Relaxed structures from a DFT study of interstitial Mo in SnO (P4/nmm)

They can include metastable forms and reference structures, such as a clean host or a free molecule. Learned potentials proposed many of the starting structures, and made any amorphous part.

A periodic cell (MoO24Sn24, charge +1, atomic moments summing to 2.5 μB), relaxed in r2SCAN+rVV10:
49
Lattice="7.5891 -3.7946 4.7668 3.7946 7.5891 -4.7668 -3.7946 7.5891 4.7668" pbc="T T T"
Sn 2.906 6.674 -1.18
Sn 6.691 6.65 -1.16
Sn 2.859 10.467 -1.18
Sn 2.857 2.848 -0.969
O 1.028 6.726 -0.054
O 2.923 8.579 -0.058
O 0.911 10.371 -0.119
O 4.775 6.627 0.019
O 0.87 14.168 0.034
O 2.857 0.915 0.139
O 0.96 2.876 0.128
O 4.8 2.869 0.074
O 8.551 2.916 0.08
O 2.883 4.769 0.062
O 6.672 4.805 0.065
O 2.854 12.333 0.074
Sn 4.785 4.8 1.138
Sn 0.978 8.565 1.109
Sn 4.77 8.586 1.125
Sn 0.889 12.273 1.135
Sn 0.906 0.916 1.221
Sn 4.829 0.919 1.18
Sn 0.947 4.821 1.183
Sn 8.591 4.845 1.188
Sn 6.868 6.858 3.209
Sn 2.659 2.727 3.327
Sn 6.867 2.733 3.406
Sn 2.717 6.781 3.411
Sn 6.576 10.431 3.629
Sn 2.922 10.485 3.649
Sn 6.669 -0.915 3.661
Sn -0.976 6.607 3.702
Mo 4.896 4.904 3.958
O 4.698 2.796 4.052
O 2.774 4.685 4.263
O 2.8 0.983 4.662
O 6.749 1.032 4.69
O 0.955 2.866 4.729
O 1.006 6.675 4.713
O 6.531 8.446 4.679
O 2.94 8.547 4.691
O 6.635 -2.803 4.777
O 4.788 -0.828 4.753
O 6.512 4.516 5.212
O 4.585 6.454 5.283
Sn 4.719 1.208 5.768
Sn 1.126 4.74 5.803
Sn 4.763 8.495 5.925
Sn 4.988 4.861 6.7

A periodic cell (MoO24Sn24, charge +1, atomic moments summing to 1.1 μB), relaxed in r2SCAN+rVV10:
49
Lattice="7.5891 -3.7946 4.7668 3.7946 7.5891 -4.7668 -3.7946 7.5891 4.7668" pbc="T T T"
Sn 2.642 3.027 -1.379
Sn 2.868 10.435 -1.158
Sn 2.839 6.671 -1.093
Sn 6.576 6.621 -1.002
O 4.721 2.953 -0.39
O 0.931 2.86 -0.027
O 8.55 2.911 0.001
O 2.793 4.713 -0.049
O 10.449 4.741 0.046
O 2.86 8.586 0.008
O 0.972 10.467 -0.009
O 6.647 4.709 0.14
O 4.668 6.609 0.133
O 8.515 6.594 0.206
O 1.009 6.67 0.163
O 6.569 8.518 0.192
Sn 1.019 0.936 1.063
Sn 4.69 4.63 1.118
Sn 0.935 12.367 1.135
Sn 0.994 4.71 1.227
Sn 0.997 8.608 1.196
Sn 8.557 4.717 1.302
Sn 4.697 8.566 1.254
Sn 4.726 0.939 2.384
Sn -1.121 6.496 3.396
Sn 3.034 6.47 3.378
Sn 3.036 10.693 3.451
Sn 6.661 6.623 3.64
Sn 6.609 10.458 3.601
Sn 2.845 2.797 3.741
Sn 6.568 -0.939 3.768
Sn 6.667 2.884 3.778
O 0.987 6.591 4.367
O -1.027 8.553 4.407
O 2.938 8.585 4.375
O -0.959 4.789 4.714
O 2.874 4.753 4.703
O -2.862 6.626 4.691
O 4.722 6.623 4.727
O 6.601 8.547 4.738
Mo 0.971 8.573 4.66
O 0.949 2.889 4.815
O 4.731 2.89 4.946
O 6.658 4.803 4.932
O 6.677 0.961 4.961
Sn 0.953 4.869 5.81
Sn 4.665 8.558 5.805
Sn 4.719 0.938 6.042
Sn 4.699 4.796 5.985

A periodic cell (MoO24Sn24, atomic moments summing to 1.8 μB), relaxed in r2SCAN+rVV10:
49
Lattice="7.5891 -3.7946 4.7668 3.7946 7.5891 -4.7668 -3.7946 7.5891 4.7668" pbc="T T T"
Sn 2.875 6.587 -1.173
Sn 2.824 10.576 -1.225
Sn 6.55 6.652 -1.081
O 3.059 4.511 -0.644
O 1.13 2.592 -0.413
O 2.851 8.652 -0.123
O 8.489 2.969 -0.011
O 8.463 6.703 0.019
O 6.534 8.595 0.007
O 0.959 10.537 -0.044
O 6.563 4.836 0.117
O 10.388 4.834 0.113
O 1.124 6.551 0.104
O 4.601 6.643 0.155
O 4.933 2.768 0.547
O 2.961 0.85 0.705
Mo 2.834 3.039 0.729
Sn 1.046 8.573 1.102
Sn 4.645 8.635 1.132
Sn 0.955 12.419 1.089
Sn 8.513 4.816 1.212
Sn 0.838 0.857 1.365
Sn 4.996 0.809 1.453
Sn 0.833 4.921 1.538
Sn 4.862 4.904 1.493
Sn -1.134 10.449 2.816
Sn 6.678 6.669 3.534
Sn 2.819 2.84 3.571
Sn 6.8 2.768 3.615
Sn 2.883 6.675 3.594
Sn 6.608 10.561 3.593
Sn 6.702 -0.967 3.659
Sn -0.874 6.92 3.763
Sn 2.688 10.501 3.781
O 4.795 2.774 4.613
O 6.608 8.639 4.641
O 0.918 2.943 4.687
O 2.885 4.686 4.68
O 6.768 4.692 4.699
O 4.8 6.618 4.688
O -0.958 4.902 4.761
O -2.911 6.756 4.787
O 2.942 8.527 4.772
O 6.761 0.856 4.869
O 1.086 6.677 4.856
Sn 4.79 4.682 5.79
Sn 4.812 8.606 5.841
Sn 4.755 0.971 5.902
Sn 0.957 4.769 5.905

A periodic cell (MoO24Sn24, atomic moments summing to 1.8 μB), relaxed in r2SCAN+rVV10:
49
Lattice="7.5891 -3.7946 4.7668 3.7946 7.5891 -4.7668 -3.7946 7.5891 4.7668" pbc="T T T"
Sn 6.6 6.634 -1.298
Sn 2.838 2.76 -1.206
Sn 2.796 6.755 -1.234
Sn 2.895 10.469 -1.217
O 0.794 10.793 -0.701
O 2.852 4.718 -0.231
O 4.721 2.777 -0.112
O 6.587 4.768 -0.138
O 4.653 6.684 -0.104
O 1.008 2.797 -0.012
O 1.036 6.694 0
O 2.809 8.697 0
O 0.974 14.121 0.018
O 8.462 2.923 0.062
O 2.916 12.224 0.106
Sn 4.686 4.724 0.982
Sn 8.542 4.824 1.014
Sn 0.982 0.902 1.119
Sn 4.737 0.879 1.093
Sn 1.02 4.746 1.084
Sn 4.786 8.555 1.062
Sn 1.132 12.415 1.305
Sn 8.394 1.069 1.376
Sn 1.147 8.361 1.462
Sn 6.778 6.561 2.653
Sn 6.722 -0.974 3.532
Sn 2.868 2.818 3.515
Sn -0.889 6.508 3.587
Sn 2.892 10.395 3.579
Sn 6.649 2.949 3.729
Sn 3.066 6.597 3.713
Sn 6.627 10.276 3.724
O 4.801 -0.965 4.539
O 2.834 0.889 4.596
O 6.68 -2.894 4.746
O 6.732 0.958 4.717
O 4.666 2.75 4.709
O 1.053 2.845 4.732
O 1.024 6.561 4.749
O -0.935 8.433 4.676
O 2.906 4.669 4.763
O 2.9 8.531 4.802
O 6.463 8.603 5.114
O 6.531 4.439 5.311
Mo 6.837 6.523 5.324
O 4.729 6.535 5.383
Sn 4.76 0.889 5.787
Sn 1.048 4.695 5.925
Sn 4.555 4.472 6.148

A periodic cell (MoO24Sn24, charge -1, atomic moments summing to 1.3 μB), relaxed in r2SCAN+rVV10:
49
Lattice="7.5891 -3.7946 4.7668 3.7946 7.5891 -4.7668 -3.7946 7.5891 4.7668" pbc="T T T"
Sn 2.829 6.677 -1.255
Sn 2.836 2.803 -1.176
Sn 6.671 6.679 -1.202
Sn 2.702 10.504 -1.119
O 4.741 2.801 -0.121
O 2.803 4.711 -0.142
O 6.67 4.725 -0.122
O 4.698 6.666 -0.143
O 2.813 8.565 -0.12
O 2.849 0.94 0.033
O 0.94 2.818 -0.021
O 1.047 6.681 0.04
O 1.102 10.489 0.43
Sn 4.763 8.618 1.018
Sn 0.904 0.946 1.113
Sn 4.771 0.978 1.136
Sn 0.96 4.748 1.069
Sn 4.742 4.75 1.058
Sn 8.618 4.77 1.056
Sn 1.186 8.416 1.345
Sn 8.384 1.128 1.36
Sn 1.128 12.497 1.387
Sn 6.703 6.729 2.362
Sn 2.833 2.893 3.439
Sn 6.697 -0.948 3.49
Sn 2.888 10.429 3.532
Sn 6.725 3.067 3.644
Sn -0.904 6.646 3.618
Sn 2.998 6.635 3.725
Sn 6.664 10.239 3.685
O 6.699 -2.901 4.603
O 4.867 -0.896 4.604
O 6.748 1.033 4.591
O 2.868 1.068 4.596
O 0.901 2.928 4.585
O 4.762 2.935 4.579
O 2.851 4.674 4.748
O 4.725 10.4 4.737
O -0.92 4.82 4.817
O -2.797 6.614 4.788
O 1.026 6.649 4.787
Mo 6.651 6.642 4.833
O 2.875 8.572 4.77
O 6.703 4.621 5.242
O 4.632 6.593 5.212
O 6.647 8.659 5.264
Sn 4.849 1.026 5.771
Sn 0.99 4.718 5.882
Sn 4.602 4.524 6.078

A periodic cell (MoO24Sn24, charge +2), relaxed in r2SCAN+rVV10:
49
Lattice="7.5891 -3.7946 4.7668 3.7946 7.5891 -4.7668 -3.7946 7.5891 4.7668" pbc="T T T"
Sn 6.595 6.614 -1.323
Sn 2.82 2.766 -1.221
Sn 2.778 6.754 -1.22
Sn 2.978 10.447 -1.241
O 0.777 10.527 -0.686
O 2.842 4.728 -0.231
O 6.578 4.757 -0.16
O 4.702 2.778 -0.122
O 4.661 6.696 -0.146
O 0.999 2.804 -0.036
O 2.83 8.686 0.019
O 8.46 2.915 0.097
O 1.02 6.67 0.065
O 2.862 12.177 0.09
O 0.991 14.127 0.115
Sn 4.673 4.71 0.945
Sn 8.532 4.823 1.016
Sn 4.817 8.58 1.002
Sn 0.991 0.943 1.132
Sn 4.706 0.876 1.078
Sn 1.008 4.694 1.095
Sn 8.352 1.107 1.418
Sn 1.123 8.348 1.428
Sn 1.145 12.445 1.405
Sn 6.604 6.531 2.53
Sn 6.707 -0.99 3.511
Sn 2.961 2.849 3.504
Sn -0.964 6.491 3.618
Sn 2.894 10.396 3.576
Sn 3.056 6.62 3.746
Sn 6.636 2.942 3.788
Sn 6.634 10.285 3.796
O 4.763 -1.003 4.491
O 2.884 0.879 4.532
O 6.681 0.931 4.737
O 1.103 2.868 4.652
O 0.974 6.543 4.702
O -0.948 8.442 4.656
O 6.687 -2.889 4.766
O 2.967 4.728 4.768
O 2.881 8.521 4.818
O 4.698 2.756 4.86
Mo 6.899 6.617 5.158
O 6.603 4.55 5.325
O 4.834 6.602 5.311
O 6.511 8.663 5.275
Sn 4.735 0.813 5.766
Sn 1.044 4.698 5.891
Sn 4.582 4.533 6.187

A periodic cell (MoO24Sn24, charge +2), relaxed in r2SCAN+rVV10:
49
Lattice="7.5891 -3.7946 4.7668 3.7946 7.5891 -4.7668 -3.7946 7.5891 4.7668" pbc="T T T"
Sn 2.662 3.058 -1.38
Sn 2.82 6.694 -1.104
Sn 2.85 10.402 -1.137
Sn 6.604 6.71 -0.997
O 4.72 3.013 -0.43
O 2.786 4.75 -0.067
O 0.979 2.816 0.001
O 8.494 2.889 -0.013
O 6.653 4.778 0.007
O 2.834 8.563 0.034
O 0.956 10.479 0.016
O 10.418 4.718 0.108
O 4.689 6.635 0.065
O 4.716 10.458 0.062
O 8.519 6.614 0.208
O 0.977 6.655 0.154
O 6.59 8.54 0.244
Sn 4.709 4.645 1.045
Sn 0.976 0.921 1.111
Sn 0.962 12.396 1.119
Sn 1.015 4.684 1.227
Sn 0.967 8.601 1.185
Sn 8.505 4.715 1.271
Sn 4.687 8.555 1.274
Sn 4.762 0.961 2.432
Sn 3.005 6.416 3.394
Sn -1.088 6.462 3.374
Sn 3.003 10.712 3.398
Sn 6.662 6.651 3.629
Sn 6.605 10.472 3.608
Sn 6.6 -0.961 3.778
Sn 2.822 2.778 3.761
Sn 6.674 2.85 3.805
O 0.962 6.527 4.372
O -0.913 8.557 4.44
O 2.825 8.572 4.395
O 2.88 4.717 4.728
O -0.974 4.758 4.683
O 4.715 6.648 4.729
O -2.828 6.665 4.681
Mo 0.964 8.575 4.696
O 6.628 8.585 4.773
O 4.752 2.869 4.943
O 6.649 4.791 4.854
O 6.712 0.921 4.973
Sn 0.938 4.863 5.8
Sn 4.707 8.565 5.829
Sn 4.72 4.79 5.975
Sn 4.745 0.939 6.068

A periodic cell (MoO24Sn24, charge +2, atomic moments summing to 1.8 μB), relaxed in r2SCAN+rVV10:
49
Lattice="7.5891 -3.7946 4.7668 3.7946 7.5891 -4.7668 -3.7946 7.5891 4.7668" pbc="T T T"
Sn 2.638 3.041 -1.37
Sn 2.832 6.673 -1.141
Sn 2.844 10.405 -1.148
Sn 6.654 6.69 -0.978
O 4.75 2.96 -0.386
O 2.809 4.744 -0.05
O 0.929 2.865 -0.029
O 8.525 2.894 -0.032
O 6.666 4.753 -0.003
O 4.731 6.635 0.027
O 2.834 8.542 0.018
O 4.73 10.449 0.032
O 0.959 10.459 0.033
O 10.42 4.738 0.084
O 0.955 6.645 0.099
O 6.603 8.541 0.229
O 8.515 6.608 0.268
Sn 1.006 0.941 1.083
Sn 4.728 4.675 1.055
Sn 0.946 12.38 1.129
Sn 0.999 4.71 1.227
Sn 4.694 8.549 1.244
Sn 0.978 8.578 1.18
Sn 8.517 4.685 1.275
Sn 4.761 0.979 2.402
Sn -1.119 6.496 3.404
Sn 3.036 6.46 3.389
Sn 3.039 10.665 3.39
Sn 6.674 6.638 3.631
Sn 6.614 10.464 3.604
Sn 6.554 -0.947 3.811
Sn 2.851 2.809 3.779
Sn 6.625 2.852 3.845
O 0.965 6.589 4.423
O -1.017 8.568 4.439
O 2.937 8.566 4.372
Mo 0.97 8.574 4.6
O -0.967 4.765 4.692
O 2.864 4.752 4.732
O -2.852 6.648 4.696
O 4.74 6.622 4.712
O 6.621 8.563 4.755
O 6.652 4.767 4.873
O 6.654 0.944 5.003
O 4.73 2.891 5
Sn 0.929 4.836 5.817
Sn 4.681 8.555 5.796
Sn 4.701 4.814 5.996
Sn 4.714 0.943 6.12

A periodic cell (MoO24Sn24, charge +2, atomic moments summing to 3.5 μB), relaxed in r2SCAN+rVV10:
49
Lattice="7.5891 -3.7946 4.7668 3.7946 7.5891 -4.7668 -3.7946 7.5891 4.7668" pbc="T T T"
Sn 2.662 3.026 -1.393
Sn 2.837 6.664 -1.14
Sn 2.838 10.412 -1.124
Sn 6.658 6.689 -0.948
O 4.762 3.019 -0.499
O 2.806 4.746 -0.054
O 0.921 2.892 -0.032
O 8.537 2.911 -0.04
O 6.692 4.759 -0.015
O 4.738 6.611 0.029
O 2.836 8.537 0.041
O 4.738 10.469 0.04
O 10.434 4.765 0.087
O 0.94 6.644 0.103
O 0.937 10.435 0.052
O 6.6 8.534 0.248
O 8.516 6.62 0.289
Sn 4.735 4.623 1.027
Sn 1.045 0.958 1.055
Sn 0.928 12.383 1.132
Sn 1.024 4.704 1.243
Sn 0.963 8.565 1.194
Sn 8.522 4.677 1.275
Sn 4.688 8.539 1.266
Sn 4.758 0.991 2.393
Sn -1.099 6.531 3.419
Sn 3.032 6.482 3.367
Sn 3.03 10.643 3.362
Sn 6.655 6.627 3.641
Sn 6.617 10.469 3.608
Sn 6.555 -0.922 3.85
Sn 2.858 2.798 3.821
Sn 6.604 2.826 3.891
O 0.981 6.534 4.328
O 3.002 8.568 4.281
O -1.072 8.578 4.368
Mo 0.98 8.579 4.602
O 2.89 4.739 4.72
O -0.983 4.767 4.709
O 4.737 6.612 4.724
O -2.868 6.651 4.713
O 6.607 8.559 4.746
O 6.637 4.737 4.884
O 4.719 2.869 5.045
O 6.646 0.947 5.055
Sn 0.934 4.88 5.794
Sn 4.646 8.56 5.774
Sn 4.685 4.827 6.019
Sn 4.711 0.938 6.176

A periodic cell (MoO24Sn24, atomic moments summing to 3.3 μB), relaxed in r2SCAN+rVV10:
49
Lattice="7.5891 -3.7946 4.7668 3.7946 7.5891 -4.7668 -3.7946 7.5891 4.7668" pbc="T T T"
Sn 2.834 6.671 -1.259
Sn 6.683 6.681 -1.302
Sn 2.838 2.826 -1.228
Sn 2.792 10.463 -1.083
O 4.766 2.837 -0.198
O 2.842 4.727 -0.16
O 6.671 4.746 -0.2
O 4.739 6.637 -0.207
O 0.969 2.844 -0.046
O 8.504 2.896 0.042
O 1.045 6.653 0.014
O 2.896 8.507 -0.028
O 1.158 10.447 0.362
Sn 4.771 4.738 0.995
Sn 8.531 4.832 1.025
Sn 4.825 8.522 0.998
Sn 0.961 0.985 1.126
Sn 4.767 1.008 1.099
Sn 0.981 4.743 1.09
Sn 8.378 1.134 1.342
Sn 1.172 8.371 1.332
Sn 1.132 12.504 1.314
Sn 6.65 6.654 2.462
Sn 6.685 -0.92 3.514
Sn 2.839 2.892 3.471
Sn 2.919 10.425 3.504
Sn -0.898 6.653 3.58
Sn 6.677 2.981 3.658
Sn 2.965 6.634 3.707
Sn 6.652 10.358 3.707
O 4.813 -0.892 4.592
O 2.863 1.013 4.569
O 4.711 2.885 4.639
O 6.649 -2.84 4.733
O 6.704 1.007 4.674
O 0.927 2.857 4.732
O -0.925 8.572 4.737
O 2.824 4.682 4.756
O -0.896 4.815 4.776
O -2.785 6.667 4.764
O 1.025 6.674 4.776
O 2.886 8.601 4.751
Mo 6.654 6.633 5.127
O 6.682 4.548 5.193
O 4.571 6.605 5.183
O 6.64 8.723 5.155
Sn 4.78 0.989 5.817
Sn 0.985 4.758 5.913
Sn 4.586 4.535 6.088

A periodic cell (MoO24Sn24, charge -1, atomic moments summing to 1 μB), relaxed in r2SCAN+rVV10:
49
Lattice="7.5891 -3.7946 4.7668 3.7946 7.5891 -4.7668 -3.7946 7.5891 4.7668" pbc="T T T"
Sn 6.62 6.673 -1.316
Sn 2.844 2.762 -1.245
Sn 2.804 6.758 -1.241
Sn 2.86 10.454 -1.241
O 0.766 10.545 -0.793
O 2.865 4.727 -0.251
O 6.581 4.786 -0.152
O 4.713 2.787 -0.136
O 4.669 6.713 -0.108
O 1.038 2.796 -0.021
O 8.449 2.945 -0.019
O 1.042 6.706 0.006
O 2.806 8.711 0.01
O 0.95 14.075 0.04
O 2.848 12.176 0.097
Sn 4.698 4.73 0.969
Sn 8.529 4.804 1.031
Sn 0.983 0.873 1.109
Sn 4.75 0.884 1.116
Sn 1.043 4.759 1.079
Sn 4.774 8.571 1.078
Sn 8.42 1.084 1.328
Sn 1.134 12.345 1.425
Sn 1.161 8.409 1.463
Sn 6.68 6.568 2.693
Sn 2.879 10.424 3.538
Sn 6.718 -0.963 3.567
Sn 2.881 2.817 3.553
Sn -0.924 6.499 3.606
Sn 6.661 2.958 3.712
Sn 6.642 10.299 3.679
Sn 3.086 6.584 3.751
O 4.838 -0.944 4.625
O 6.696 -2.887 4.746
O 2.85 0.938 4.679
O 6.763 0.964 4.73
O 4.706 2.752 4.72
O 1.03 2.855 4.734
O -0.917 8.43 4.681
O 2.918 4.643 4.831
O 1.022 6.534 4.773
O 2.902 8.541 4.788
O 6.343 8.569 4.876
O 6.534 4.486 5.221
O 4.717 6.545 5.425
Mo 6.882 6.581 5.365
Sn 4.776 0.906 5.847
Sn 1.014 4.685 5.946
Sn 4.62 4.49 6.172

A periodic cell (MoO24Sn24, charge +1, atomic moments summing to 2.6 μB), relaxed in r2SCAN+rVV10:
49
Lattice="7.5891 -3.7946 4.7668 3.7946 7.5891 -4.7668 -3.7946 7.5891 4.7668" pbc="T T T"
Sn 6.612 6.618 -1.302
Sn 2.824 2.772 -1.198
Sn 2.801 6.717 -1.214
Sn 2.901 10.442 -1.21
O 0.818 10.678 -0.659
O 2.843 4.717 -0.192
O 4.708 2.797 -0.106
O 6.592 4.759 -0.134
O 4.671 6.677 -0.114
O 1 2.795 -0.001
O 8.459 2.907 0.042
O 2.817 8.669 0.041
O 0.995 14.119 0.024
O 1.036 6.683 0.06
O 2.911 12.231 0.069
Sn 4.698 4.73 1
Sn 8.551 4.799 1.01
Sn 0.975 0.906 1.13
Sn 4.728 0.902 1.113
Sn 1.003 4.706 1.111
Sn 4.823 8.544 1.055
Sn 1.125 12.411 1.29
Sn 8.375 1.098 1.388
Sn 1.157 8.339 1.406
Sn 6.83 6.595 2.635
Sn 6.724 -0.986 3.525
Sn 2.873 2.82 3.496
Sn -0.903 6.533 3.603
Sn 2.873 10.408 3.571
Sn 6.654 2.945 3.725
Sn 6.629 10.284 3.719
Sn 3.043 6.618 3.756
O 4.805 -0.98 4.533
O 2.861 0.881 4.573
O 6.686 -2.906 4.746
O 6.721 0.959 4.718
O 1.059 2.829 4.725
O 4.678 2.757 4.715
O 2.904 4.683 4.743
O -0.933 8.454 4.688
O 1.014 6.578 4.757
O 2.877 8.555 4.812
O 6.482 8.627 5.131
O 6.532 4.489 5.252
O 4.682 6.576 5.32
Mo 6.79 6.558 5.324
Sn 4.767 0.879 5.755
Sn 1.038 4.693 5.916
Sn 4.556 4.485 6.14

A periodic cell (MoO24Sn24, charge +3, atomic moments summing to 1 μB), relaxed in r2SCAN+rVV10:
49
Lattice="7.5891 -3.7946 4.7668 3.7946 7.5891 -4.7668 -3.7946 7.5891 4.7668" pbc="T T T"
Sn 2.635 3.048 -1.382
Sn 2.833 6.676 -1.146
Sn 2.844 10.4 -1.136
Sn 6.653 6.692 -0.979
O 4.748 2.958 -0.405
O 2.817 4.753 -0.06
O 0.921 2.876 -0.042
O 6.676 4.755 -0.027
O 4.737 6.627 0.022
O 2.836 8.534 0.03
O 0.951 10.447 0.046
O 4.739 10.452 0.036
O 10.427 4.752 0.081
O 0.933 6.639 0.085
O 6.612 8.537 0.228
O 8.507 6.609 0.27
Sn 4.735 4.663 1.033
Sn 1.013 0.953 1.072
Sn 0.948 12.379 1.135
Sn 1.01 4.71 1.222
Sn 4.699 8.543 1.247
Sn 0.968 8.567 1.176
Sn 8.512 4.681 1.265
Sn 4.765 0.985 2.429
Sn -1.12 6.491 3.412
Sn 3.041 6.461 3.382
Sn 3.042 10.66 3.372
Sn 6.674 6.635 3.638
Sn 6.622 10.466 3.608
Sn 6.545 -0.933 3.827
Sn 2.859 2.803 3.798
Sn 6.605 2.837 3.869
O 0.96 6.596 4.419
O -1.003 8.579 4.432
O 2.918 8.566 4.361
Mo 0.969 8.579 4.607
O 2.873 4.748 4.723
O -0.964 4.757 4.699
O 4.737 6.632 4.713
O -2.848 6.656 4.713
O 4.731 10.483 4.724
O 6.627 8.567 4.761
O 6.638 4.753 4.863
O 6.65 0.938 5.025
O 4.723 2.882 5.024
Sn 0.934 4.849 5.807
Sn 4.682 8.56 5.785
Sn 4.698 4.822 6
Sn 4.709 0.933 6.134

A periodic cell (MoO50Sn50, charge +2, atomic moments summing to 1.8 μB), relaxed in r2SCAN+rVV10:
101
Lattice="0 -11.3837 4.7668 -7.5891 3.7946 9.5336 -11.3837 3.7946 -4.7668" pbc="T T T"
Sn -12.329 -0.961 -1.108
Sn -8.517 -0.984 -1.109
Sn -8.525 2.849 -1.111
Sn -12.322 2.855 -1.094
O -10.428 -4.766 0.031
O -12.337 -2.874 0.02
O -8.533 -2.872 0.05
O -10.428 -0.961 0.034
O -12.323 0.949 0.049
O -8.529 0.934 0.028
O -14.229 2.864 0.047
O -10.42 2.854 0.048
O -6.63 -0.974 0.078
O -4.742 0.939 0.081
O -4.75 -2.866 0.276
O -2.846 -0.932 0.291
Sn -6.664 -6.676 1.248
Sn -10.406 -6.617 1.239
Sn -10.445 -2.871 1.174
Sn -14.237 0.947 1.182
Sn -10.424 0.94 1.152
Sn -6.653 0.964 1.199
Sn -14.259 4.776 1.17
Sn -6.678 -2.887 1.263
Sn -2.856 1.004 1.294
Sn -2.837 -2.855 1.434
Sn -12.51 -1.128 3.413
Sn -8.358 -1.128 3.418
Sn -12.523 3.037 3.408
Sn -8.353 3.054 3.414
Sn -4.745 -8.562 3.643
Sn -12.331 -4.778 3.62
Sn -8.519 -4.782 3.623
Sn -4.741 -4.736 3.649
Sn -4.701 -0.948 3.638
Sn -0.951 -8.575 3.658
Sn -16.196 2.869 3.661
O -10.429 2.934 4.439
O -10.433 -1.012 4.457
O -12.398 0.963 4.45
O -8.463 0.971 4.45
O -12.354 -2.846 4.732
O -8.508 -2.85 4.731
O -14.236 -0.961 4.717
O -6.636 -0.963 4.731
Mo -10.426 0.963 4.656
O -14.243 2.874 4.717
O -6.631 2.888 4.723
O -12.356 4.753 4.731
O -2.856 -8.554 4.798
O -6.63 -8.538 4.803
O -12.333 -6.627 4.812
O -8.523 -6.632 4.805
O -4.742 -6.648 4.778
O -14.229 -4.729 4.793
O -10.428 -4.725 4.767
O -6.628 -4.736 4.805
O -2.847 -4.749 4.8
O -4.743 -2.839 4.813
O -16.121 0.956 4.796
O -4.758 0.966 4.776
O -0.954 -10.439 4.89
O -16.128 4.743 4.855
O -18.017 6.636 4.881
Sn -10.429 -2.804 5.838
Sn -14.18 0.956 5.833
Sn -6.685 0.963 5.835
Sn -2.858 -6.66 5.921
Sn -10.427 -6.607 5.945
Sn -6.612 -6.623 5.934
Sn -14.221 -2.828 5.937
Sn -6.643 -2.83 5.945
Sn -14.21 4.728 5.954
Sn -17.962 4.748 6.099
Sn -10.416 0.947 7.227
Sn -4.705 -8.505 8.385
Sn -12.338 -4.688 8.418
Sn -8.535 -4.676 8.425
Sn -4.794 -4.74 8.4
Sn -16.112 -0.967 8.43
Sn -16.134 -4.758 8.453
Sn -12.292 -0.95 8.626
Sn -12.302 2.815 8.617
Sn -8.551 2.823 8.649
Sn -8.55 -0.94 8.652
O -8.505 -6.614 9.504
O -4.74 -6.625 9.579
O -14.228 -4.751 9.593
O -10.436 -4.751 9.564
O -6.637 -4.735 9.595
O -16.118 -2.857 9.594
O -14.224 -0.965 9.621
O -12.325 -2.859 9.656
O -8.529 -2.858 9.675
O -6.636 -0.951 9.672
O -10.423 -0.992 9.833
O -8.508 0.944 9.836
Sn -10.431 -6.685 10.608
Sn -6.638 -6.646 10.719
Sn -6.591 -2.877 10.794
Sn -10.431 -2.925 10.851

A periodic cell (MoO50Sn50, atomic moments summing to 2.1 μB), relaxed in r2SCAN+rVV10:
101
Lattice="0 -11.3837 4.7668 -7.5891 3.7946 9.5336 -11.3837 3.7946 -4.7668" pbc="T T T"
Sn -8.578 -0.942 -1.315
Sn -8.611 2.911 -1.275
Sn -12.314 -0.953 -1.194
Sn -12.42 2.847 -1.051
O -6.686 -0.92 -0.25
O -4.759 1.025 -0.252
O -2.817 -0.928 -0.21
O -8.574 0.987 -0.197
O -10.423 -4.733 -0.062
O -8.529 -2.849 -0.108
O -10.398 -0.962 -0.054
O -12.309 -2.853 -0.021
O -12.288 0.899 0.025
O -10.464 2.865 -0.023
O -14.084 2.832 0.403
Sn -6.616 -2.812 0.933
Sn -6.667 1.013 0.942
Sn -2.818 -2.858 0.998
Sn -2.891 0.961 0.962
Sn -10.451 -6.611 1.118
Sn -6.624 -6.59 1.128
Sn -10.397 -2.838 1.103
Sn -10.358 0.942 1.094
Sn -14.039 0.773 1.347
Sn -14.067 4.902 1.359
Sn -4.769 -0.931 2.321
Sn -4.735 -8.451 3.45
Sn -0.925 -8.499 3.545
Sn -12.331 -4.747 3.607
Sn -8.534 -4.735 3.599
Sn -12.272 -0.978 3.614
Sn -16.124 2.847 3.634
Sn -12.31 2.853 3.61
Sn -8.548 2.871 3.6
Sn -4.736 -4.648 3.71
Sn -8.436 -0.953 3.726
O -6.651 -8.471 4.551
O -0.956 -10.394 4.706
O -2.851 -8.507 4.667
O -8.562 -6.643 4.738
O -4.724 -6.61 4.732
O -10.433 -4.748 4.74
O -14.209 -0.966 4.738
O -16.116 0.93 4.727
O -14.228 2.849 4.746
O -16.138 4.759 4.743
O -18.031 6.69 4.728
O -12.328 -6.598 4.804
O -6.677 -4.778 4.8
O -2.781 -4.757 4.777
O -14.182 -4.726 4.808
O -8.536 -2.904 4.812
O -12.306 -2.848 4.77
O -10.382 -0.957 4.784
O -12.312 0.928 4.752
O -8.538 1 4.787
O -10.442 2.859 4.774
O -6.681 2.878 4.794
O -12.331 4.76 4.755
Mo -4.738 -0.958 4.861
O -4.729 -2.992 5.181
O -6.769 -0.969 5.173
O -4.741 1.085 5.164
Sn -6.635 -6.706 5.864
Sn -2.837 -6.675 5.89
Sn -10.409 -6.634 5.918
Sn -10.44 -2.871 5.932
Sn -14.211 -2.819 5.928
Sn -14.223 0.931 5.885
Sn -10.444 0.954 5.916
Sn -18.056 4.779 5.871
Sn -14.229 4.768 5.89
Sn -6.788 -3.026 6.132
Sn -6.79 1.117 6.109
Sn -12.33 2.865 8.194
Sn -16.132 -0.967 8.307
Sn -12.313 -0.984 8.253
Sn -8.502 -0.981 8.312
Sn -8.515 2.893 8.277
Sn -8.557 -4.763 8.382
Sn -4.732 -4.794 8.36
Sn -16.116 -4.705 8.371
Sn -12.314 -4.715 8.383
Sn -4.739 -8.609 8.487
O -12.317 0.922 9.301
O -10.413 -0.969 9.399
O -14.216 -0.941 9.436
O -8.504 0.967 9.403
O -6.632 -4.763 9.504
O -14.223 -4.712 9.529
O -10.442 -4.72 9.544
O -8.525 -2.86 9.521
O -16.119 -2.816 9.525
O -12.327 -2.818 9.51
O -6.63 -0.955 9.523
O -4.73 -6.666 9.553
O -8.559 -6.622 9.558
Sn -10.448 -6.622 10.701
Sn -6.644 -6.607 10.698
Sn -6.634 -2.86 10.664
Sn -10.424 -2.801 10.659
